LaPTe (Pnma)

The starting structure is a calculated one from the Alexandria database (agm002179092).

The geometry is from r2SCAN (our DFT code, 500 eV cutoff) under symmetry constraints. Values from PBEsol (our DFT code) and the machine-learned potential SevenNet-l3i5 follow a separate relaxation.

Computing times, on virtual CPUs of a shared AMD EPYC server
Method | k-points | One run
r2SCAN (our DFT code) | 3×6×3 | 72 s on 1 CPU
r2SCAN (VASP) | 3×6×3 | not given
PBEsol (our DFT code) | 3×6×3 | 34 s on 1 CPU
r2SCAN+D4 (our DFT code) | 3×6×3 | 27 s on 1 CPU
HSE06 (our DFT code) | 2×4×2 | 2.3 min on 1 CPU
HSE06 (VASP) | 2×4×2 | not given
SevenNet-l3i5 | n/a | under 1 s on 1 CPU
One run is the wall time to compute the 12-atom cell from scratch, at fixed geometry with those k-points, plus any analysis of its bands, orbitals and charges, which differs between methods. Semilocal runs correct the energies, forces and stresses of HSE06 (our DFT code) and HSE06 (VASP) for a coarse k-mesh, and a single run's time leaves them out.

The formation energy's elemental references include orthorhombic P.

Orthorhombic, Pnma (No. 62), with a = 7.923 Å, b = 4.080 Å, c = 10.286 Å
P 4c (0.075, 1/4, 0.5354)
Te 4c (0.090, 1/4, 0.1499)
La 4c (0.229, 1/4, 0.8455)

Formation energy (eV/atom): r2SCAN gives −1.419, PBEsol gives −1.254, SevenNet-l3i5 gives −1.260
Volume per atom (Å³): r2SCAN gives 27.71, PBEsol gives 26.24, SevenNet-l3i5 gives 27.94
Bulk modulus (GPa): PBEsol gives 66, SevenNet-l3i5 gives 54
Shear modulus (GPa): PBEsol gives 35, SevenNet-l3i5 gives 22
Debye temperature from elasticity (K): PBEsol gives 263, SevenNet-l3i5 gives 212
Highest TO phonon at Γ (cm⁻¹): PBEsol gives 283, SevenNet-l3i5 gives 261

It has no band gap in r2SCAN.

At 0 K, PBEsol finds no imaginary vibration at the zone centre.